Relaxed structures: HfSn3S7Se

In HfSn3S7Se, every Hf atom was replaced by Ge, Zr or Nb. Each began in the structure of HfSn3S7Se, and the atoms and the lattice relaxed within its symmetry.

GeSn3S7Se (R3m), relaxed in PBEsol (VASP):
{"group": "R3m", "cell": {"a": 7.401, "c": 17.187}, "sites": [["Ge", "3a", 0, 0, 0.376], ["S", "3a", 0, 0, 0.6268], ["S", "9b", 0.0175, 0.5087, 0.1212], ["S", "9b", 0.1759, 0.3519, 0.9637], ["Se", "3a", 0, 0, 0.1155], ["Sn", "9b", 0.1675, 0.3351, 0.209]]}

ZrSn3S7Se (R3m), relaxed in PBEsol (VASP):
{"group": "R3m", "cell": {"a": 7.402, "c": 17.866}, "sites": [["S", "3a", 0, 0, 0.6233], ["S", "9b", 0.0059, 0.503, 0.126], ["S", "9b", 0.1702, 0.3404, 0.9586], ["Se", "3a", 0, 0, 0.1191], ["Sn", "9b", 0.1675, 0.335, 0.2091], ["Zr", "3a", 0, 0, 0.3766]]}

NbSn3S7Se (R3m), relaxed in PBEsol (VASP):
{"group": "R3m", "cell": {"a": 7.396, "c": 17.619}, "sites": [["Nb", "3a", 0, 0, 0.3768], ["S", "3a", 0, 0, 0.6265], ["S", "9b", 0.0147, 0.5073, 0.1215], ["S", "9b", 0.1746, 0.3491, 0.9631], ["Se", "3a", 0, 0, 0.1151], ["Sn", "9b", 0.1674, 0.3348, 0.2092]]}

GeSn3S7Se (R3m), held on the lattice of HfSn3S7Se, relaxed in r2SCAN (VASP):
{"group": "R3m", "cell": {"a": 7.457, "c": 17.97}, "sites": [["Ge", "3a", 0, 0, 0.3759], ["S", "3a", 0, 0, 0.6225], ["S", "9b", 0.0225, 0.5112, 0.1227], ["S", "9b", 0.1783, 0.3567, 0.962], ["Se", "3a", 0, 0, 0.1205], ["Sn", "9b", 0.1676, 0.3352, 0.209]]}

GeSn3S7Se (R3m), held on the lattice of HfSn3S7Se, relaxed in PBEsol (VASP):
{"group": "R3m", "cell": {"a": 7.404, "c": 17.746}, "sites": [["Ge", "3a", 0, 0, 0.376], ["S", "3a", 0, 0, 0.6241], ["S", "9b", 0.0195, 0.5097, 0.122], ["S", "9b", 0.1769, 0.3537, 0.9629], ["Se", "3a", 0, 0, 0.1183], ["Sn", "9b", 0.1675, 0.3351, 0.209]]}
